Relaxed structures: Mo3Cr

Films of Mo3Cr with (110) faces were cut to different thicknesses. Each has the bulk's composition, and bare surfaces. The in-plane lattice was held at the bulk's, and all atoms relaxed.

The (110) surface of Mo3Cr (P4/mmm), 4.3 Å film, relaxed in r2SCAN:
8
Lattice="6.1571 0 0 0 4.3603 0 0 0 15.1655" pbc="T T F"
Mo 1.592 0 6.573
Mo 4.565 0 6.573
Mo 0 2.18 6.584
Cr 3.079 2.18 6.711
Cr 3.079 0 8.455
Mo 0 0 8.581
Mo 1.592 2.18 8.593
Mo 4.565 2.18 8.593

The (110) surface of Mo3Cr (P4/mmm), 4.3 Å film, relaxed in PBEsol:
8
Lattice="6.1197 0 0 0 4.3319 0 0 0 15.1655" pbc="T T F"
Mo 1.581 0 6.579
Mo 4.539 0 6.579
Mo 0 2.166 6.589
Cr 3.06 2.166 6.714
Cr 3.06 0 8.452
Mo 0 0 8.577
Mo 1.581 2.166 8.587
Mo 4.539 2.166 8.587

The (110) surface of Mo3Cr (P4/mmm), 6.5 Å film, relaxed in r2SCAN:
12
Lattice="6.1571 0 0 0 4.3603 0 0 0 17.3309" pbc="T T F"
Mo 0 2.18 6.504
Mo 1.609 0 6.553
Mo 4.548 0 6.553
Cr 3.079 2.18 6.686
Mo 0 0 8.665
Cr 3.079 0 8.665
Mo 1.584 2.18 8.665
Mo 4.573 2.18 8.665
Cr 3.079 2.18 10.645
Mo 1.609 0 10.778
Mo 4.548 0 10.778
Mo 0 2.18 10.827

The (110) surface of Mo3Cr (P4/mmm), 6.5 Å film, relaxed in PBEsol:
12
Lattice="6.1197 0 0 0 4.3319 0 0 0 17.3309" pbc="T T F"
Mo 0 2.166 6.523
Mo 1.596 0 6.567
Mo 4.523 0 6.567
Cr 3.06 2.166 6.694
Mo 0 0 8.665
Cr 3.06 0 8.665
Mo 1.574 2.166 8.665
Mo 4.546 2.166 8.665
Cr 3.06 2.166 10.637
Mo 1.596 0 10.763
Mo 4.523 0 10.763
Mo 0 2.166 10.808

The (110) surface of Mo3Cr (P4/mmm), 8.7 Å film, relaxed in r2SCAN:
16
Lattice="6.1571 0 0 0 4.3603 0 0 0 19.4964" pbc="T T F"
Mo 1.608 0 6.539
Mo 4.549 0 6.539
Mo 0 2.18 6.488
Cr 3.079 2.18 6.713
Mo 0 0 8.639
Cr 3.079 0 8.655
Mo 1.586 2.18 8.65
Mo 4.571 2.18 8.65
Mo 1.586 0 10.846
Mo 4.571 0 10.846
Cr 3.079 2.18 10.842
Mo 0 2.18 10.857
Cr 3.079 0 12.784
Mo 0 0 13.008
Mo 1.608 2.18 12.957
Mo 4.549 2.18 12.957

The (110) surface of Mo3Cr (P4/mmm), 8.7 Å film, relaxed in PBEsol:
16
Lattice="6.1197 0 0 0 4.3319 0 0 0 19.4964" pbc="T T F"
Mo 0 2.166 6.519
Mo 1.595 0 6.557
Mo 4.525 0 6.557
Cr 3.06 2.166 6.732
Mo 0 0 8.651
Cr 3.06 0 8.667
Mo 1.575 2.166 8.659
Mo 4.545 2.166 8.659
Mo 1.575 0 10.837
Mo 4.545 0 10.837
Mo 0 2.166 10.845
Cr 3.06 2.166 10.829
Cr 3.06 0 12.765
Mo 1.595 2.166 12.939
Mo 4.525 2.166 12.939
Mo 0 0 12.977
